Relaxed structures: GeTe

Biaxial strain was applied to GeTe in the (0001) plane. Positive strain is tensile. The atoms and the rest of the lattice relaxed, so that the only stress is the imposed one.

GeTe (R3m), -1.6% biaxial strain in the (0001) plane, relaxed in r2SCAN (VASP):
{"group": "R3m", "cell": {"a": 4.12, "c": 11.24}, "sites": [["Ge", "3a", 0, 0, 0.0077], ["Te", "3a", 0, 0, 0.4713]]}

GeTe (R3m), -1.6% biaxial strain in the (0001) plane, relaxed in SCAN (GPAW):
{"group": "R3m", "cell": {"a": 4.103, "c": 10.664}, "sites": [["Ge", "3a", 0, 0, 0.0019], ["Te", "3a", 0, 0, 0.4771]]}

GeTe (R3m), -0.8% biaxial strain in the (0001) plane, relaxed in r2SCAN (VASP):
{"group": "R3m", "cell": {"a": 4.153, "c": 11.121}, "sites": [["Ge", "3a", 0, 0, 0.0075], ["Te", "3a", 0, 0, 0.4715]]}

GeTe (R3m), -0.8% biaxial strain in the (0001) plane, relaxed in SCAN (GPAW):
{"group": "R3m", "cell": {"a": 4.137, "c": 10.589}, "sites": [["Ge", "3a", 0, 0, 0.0018], ["Te", "3a", 0, 0, 0.4772]]}

GeTe (R3m), +0.8% biaxial strain in the (0001) plane, relaxed in r2SCAN (VASP):
{"group": "R3m", "cell": {"a": 4.22, "c": 10.923}, "sites": [["Ge", "3a", 0, 0, 0.9928], ["Te", "3a", 0, 0, 0.5282]]}

GeTe (R3m), +0.8% biaxial strain in the (0001) plane, relaxed in SCAN (GPAW):
{"group": "R3m", "cell": {"a": 4.203, "c": 10.445}, "sites": [["Ge", "3a", 0, 0, 0.9985], ["Te", "3a", 0, 0, 0.5225]]}

GeTe (R3m), +1.6% biaxial strain in the (0001) plane, relaxed in r2SCAN (VASP):
{"group": "R3m", "cell": {"a": 4.254, "c": 10.836}, "sites": [["Ge", "3a", 0, 0, 0.9929], ["Te", "3a", 0, 0, 0.5281]]}

GeTe (R3m), +1.6% biaxial strain in the (0001) plane, relaxed in SCAN (GPAW):
{"group": "R3m", "cell": {"a": 4.237, "c": 10.373}, "sites": [["Ge", "3a", 0, 0, 0.0013], ["Te", "3a", 0, 0, 0.4777]]}

GeTe (R3m), +1.6% biaxial strain in the (0001) plane, other dimensions held, relaxed in r2SCAN (VASP):
{"group": "R3m", "cell": {"a": 4.254, "c": 11.016}, "sites": [["Ge", "3a", 0, 0, 0.9917], ["Te", "3a", 0, 0, 0.5293]]}

GeTe (R3m), +1.6% biaxial strain in the (0001) plane, other dimensions held, relaxed in SCAN (GPAW):
{"group": "R3m", "cell": {"a": 4.237, "c": 10.516}, "sites": [["Ge", "3a", 0, 0, 0.9975], ["Te", "3a", 0, 0, 0.5235]]}
